Relaxed structures: In3Al2P4Sb

One point defect at a time was put into In3Al2P4Sb: P vacancy (site 3 of 4); In vacancy (next to 4 P); Al interstitial. The perfect cell has 30 atoms. Its lattice was held, and the atoms relaxed.

In3Al2P4Sb (P1), relaxed in PBEsol (VASP):
30
Lattice="-1.5708 -4.1161 5.5894 1.5708 -8.2323 -5.5894 10.7628 2.0581 0.0452" pbc="T T T"
P 10.05 -6.173 -4.756
P 3.188 -8.231 -3.507
In 9.763 -4.115 -3.313
Sb 7.077 -8.235 -2.622
Sb 7.077 -4.119 -2.622
Al 2.858 -6.174 -2.247
P 0.634 -10.289 -1.426
P 0.634 -6.173 -1.426
P 0.634 -2.057 -1.426
In 6.6 -10.294 -0.883
In 6.6 -6.177 -0.883
In 6.6 -2.061 -0.883
P 4.125 -10.291 -0.219
P 4.125 -6.175 -0.219
P 4.125 -2.058 -0.219
In 0.124 -8.232 -0.02
In 0.124 -4.115 -0.02
P 8.479 -6.173 0.833
P 8.479 -2.056 0.833
Al 3.738 -8.232 1.007
Al 3.738 -4.116 1.007
Al 3.738 0 1.007
P 1.617 -8.231 2.083
P 1.617 -4.115 2.083
In 8.192 -4.115 2.277
In 8.192 0.002 2.277
Sb 5.506 -4.119 2.968
Al 1.287 -6.174 3.343
Al 1.287 -2.058 3.343
In -1.447 -4.115 5.569

A neutral P vacancy (site 3 of 4) in In3Al2P4Sb (P1), 30-atom cell, relaxed in PBEsol (VASP):
29
Lattice="-1.5708 -4.1161 5.5894 1.5708 -8.2323 -5.5894 10.7628 2.0581 0.0452" pbc="T T T"
P 10.077 -6.175 -4.789
P 3.251 -8.144 -3.475
In 9.722 -8.183 -3.28
In 9.766 -4.091 -3.325
Sb 7.016 -7.909 -2.423
Al 2.932 -6.005 -2.25
Sb 7.102 -4.658 -2.28
P 0.668 -10.259 -1.438
P 0.701 -6.146 -1.419
In 6.67 -10.295 -0.991
In 6.681 -2.174 -0.985
P 4.205 -10.378 -0.268
P 4.211 -1.951 -0.287
In 5.376 -6.405 -0.246
In 0.126 -4.058 -0.061
In 0.068 -8.22 -0.006
P 8.305 -6.217 0.673
Al 3.767 -4.027 0.78
P 8.472 -2.008 0.828
Al 4.018 -8.456 1.141
Al 3.827 0.015 1.06
P 1.762 -8.142 1.994
P 1.693 -4.054 1.989
In 8.271 -4.173 2.163
Sb 5.542 -4.202 2.793
Al 1.357 -6.098 3.279
Al 1.327 -2.01 3.319
P -0.886 -6.134 4.096
In -1.393 -4.091 5.565

A neutral In vacancy (next to 4 P) in In3Al2P4Sb (P1), 30-atom cell, spin-polarized, relaxed in PBEsol (VASP):
29
Lattice="-1.5708 -4.1161 5.5894 1.5708 -8.2323 -5.5894 10.7628 2.0581 0.0452" pbc="T T T"
P 10.343 -6.216 -4.873
P 3.07 -8.244 -3.53
In 9.867 -4.21 -3.396
Sb 7.101 -8.338 -2.688
Sb 7.131 -4.124 -2.661
Al 2.838 -6.213 -2.273
Al 2.749 -10.267 -2.249
P 0.617 -6.176 -1.411
P 0.579 -10.548 -1.274
In 6.601 -6.224 -0.857
In 6.593 -2.008 -0.861
In 6.635 -10.29 -0.626
P 4.101 -2.048 -0.265
P 4.094 -10.302 -0.209
P 4.122 -6.171 -0.215
In 0.149 -8.336 -0.09
In 0.139 -3.998 -0.108
P 8.493 -6.177 0.841
P 8.492 -2.036 0.815
Al 3.692 -8.231 1.013
Al 3.69 -4.088 0.991
Al 3.59 -0.022 0.993
P 1.57 -8.231 2.087
P 1.576 -4.097 2.061
In 8.308 -4.085 2.321
In 8.345 0.051 2.297
Sb 5.542 -4.01 2.92
Al 1.167 -6.147 3.328
P -0.984 -5.92 4.289

A neutral Al interstitial in In3Al2P4Sb (P1), 30-atom cell, relaxed in PBEsol (VASP):
31
Lattice="-1.5708 -4.1161 5.5894 1.5708 -8.2323 -5.5894 10.7628 2.0581 0.0452" pbc="T T T"
P 9.984 -6.21 -4.572
P 3.201 -8.371 -3.468
P 3.372 -4.275 -3.152
Sb 7.306 -4.008 -2.839
Sb 7.06 -7.937 -2.378
Al 2.694 -6.374 -2.211
Al 9.204 -5.787 -2.049
P 11.146 -4.163 -1.701
P 0.542 -10.257 -1.353
P 0.613 -2.095 -1.396
In 6.578 -2.095 -0.947
In 6.606 -10.223 -0.84
In 6.225 -5.733 -0.562
P 4.1 -10.445 -0.225
P 3.695 -6.398 -0.099
In 0.123 -4.245 -0.111
P 4.15 -2.15 -0.132
In 0.723 -8.093 0.139
In 0.087 -0.034 0.058
P 8.874 -5.757 0.366
P 8.475 -2.156 0.735
Al 3.659 -4.245 1.032
Al 3.737 -8.458 1.077
Al 3.807 -0.081 1.126
In 8.329 -7.762 1.638
P 1.532 -4.222 2.085
In 8.221 -4.153 2.262
In 8.116 -0.253 2.302
Sb 5.503 -4.078 2.954
Al 1.295 -6.233 3.443
Al 1.184 -2.182 3.37
